Relaxed structures: NbAs

Biaxial strain was applied to NbAs in the (001) plane. Positive strain is tensile. The atoms and the rest of the lattice relaxed, so that the only stress is the imposed one.

NbAs (I41md), -2.4% biaxial strain in the (001) plane, relaxed in PBEsol (GPAW):
{"group": "I4_1md", "cell": {"a": 3.358, "c": 11.913}, "sites": [["As", "4a", 0, 0, 0.8335], ["Nb", "4a", 0, 0, 0.2491]]}

NbAs (I41md), -2.4% biaxial strain in the (001) plane, relaxed in PBE (VASP):
{"group": "I4_1md", "cell": {"a": 3.388, "c": 12.083}, "sites": [["As", "4a", 0, 0, 0.8336], ["Nb", "4a", 0, 0, 0.249]]}

NbAs (I41md), -1.2% biaxial strain in the (001) plane, relaxed in PBEsol (GPAW):
{"group": "I4_1md", "cell": {"a": 3.4, "c": 11.741}, "sites": [["As", "4a", 0, 0, 0.8327], ["Nb", "4a", 0, 0, 0.2499]]}

NbAs (I41md), -1.2% biaxial strain in the (001) plane, relaxed in PBE (VASP):
{"group": "I4_1md", "cell": {"a": 3.43, "c": 11.916}, "sites": [["As", "4a", 0, 0, 0.8329], ["Nb", "4a", 0, 0, 0.2497]]}

NbAs (I41md), +1.2% biaxial strain in the (001) plane, relaxed in PBEsol (GPAW):
{"group": "I4_1md", "cell": {"a": 3.482, "c": 11.441}, "sites": [["As", "4a", 0, 0, 0.8314], ["Nb", "4a", 0, 0, 0.2512]]}

NbAs (I41md), +1.2% biaxial strain in the (001) plane, relaxed in PBE (VASP):
{"group": "I4_1md", "cell": {"a": 3.513, "c": 11.616}, "sites": [["As", "4a", 0, 0, 0.8316], ["Nb", "4a", 0, 0, 0.251]]}

NbAs (I41md), +2.4% biaxial strain in the (001) plane, relaxed in PBEsol (GPAW):
{"group": "I4_1md", "cell": {"a": 3.524, "c": 11.322}, "sites": [["As", "4a", 0, 0, 0.8308], ["Nb", "4a", 0, 0, 0.2518]]}

NbAs (I41md), +2.4% biaxial strain in the (001) plane, relaxed in PBE (VASP):
{"group": "I4_1md", "cell": {"a": 3.555, "c": 11.501}, "sites": [["As", "4a", 0, 0, 0.8311], ["Nb", "4a", 0, 0, 0.2515]]}

NbAs (I41md), +2.4% biaxial strain in the (001) plane, relaxed in r2SCAN (VASP):
{"group": "I4_1md", "cell": {"a": 3.538, "c": 11.506}, "sites": [["As", "4a", 0, 0, 0.8315], ["Nb", "4a", 0, 0, 0.2512]]}

NbAs (I41md), +2.4% biaxial strain in the (001) plane, other dimensions held, relaxed in PBEsol (GPAW):
{"group": "I4_1md", "cell": {"a": 3.524, "c": 11.574}, "sites": [["As", "4a", 0, 0, 0.8315], ["Nb", "4a", 0, 0, 0.2511]]}

NbAs (I41md), +2.4% biaxial strain in the (001) plane, other dimensions held, relaxed in PBE (VASP):
{"group": "I4_1md", "cell": {"a": 3.555, "c": 11.772}, "sites": [["As", "4a", 0, 0, 0.8318], ["Nb", "4a", 0, 0, 0.2508]]}
